Relaxed structures: GeSi4

In GeSi4, every Ge atom was replaced by C or Sn. Each began in the structure of GeSi4, and the atoms and the lattice relaxed within its symmetry.

CSi4 (C2/m), relaxed in LDA (GPAW):
{"group": "C2/m", "cell": {"a": 11.822, "b": 3.441, "c": 8.694, "beta": 120.12}, "sites": [["C", "4i", 0.0923, 0, 0.2666], ["Si", "4i", 0.0146, 0.5, 0.1452], ["Si", "4i", 0.0983, 0, 0.4905], ["Si", "4i", 0.1962, 0.5, 0.9063], ["Si", "4i", 0.2277, 0.5, 0.6661]]}

SnSi4 (C2/m), relaxed in LDA (GPAW):
{"group": "C2/m", "cell": {"a": 13.162, "b": 3.96, "c": 9.726, "beta": 119.47}, "sites": [["Si", "4i", 0.0088, 0.5, 0.8869], ["Si", "4i", 0.0993, 0, 0.5412], ["Si", "4i", 0.1885, 0.5, 0.683], ["Si", "4i", 0.2008, 0.5, 0.9321], ["Sn", "4i", 0.1045, 0, 0.2808]]}

SnSi4 (C2/m), held on the lattice of GeSi4, relaxed in LDA (GPAW):
{"group": "C2/m", "cell": {"a": 12.771, "b": 3.858, "c": 9.43, "beta": 119.55}, "sites": [["Si", "4i", 0.0087, 0.5, 0.8864], ["Si", "4i", 0.1, 0, 0.5429], ["Si", "4i", 0.188, 0.5, 0.6835], ["Si", "4i", 0.2013, 0.5, 0.9334], ["Sn", "4i", 0.1057, 0, 0.2828]]}
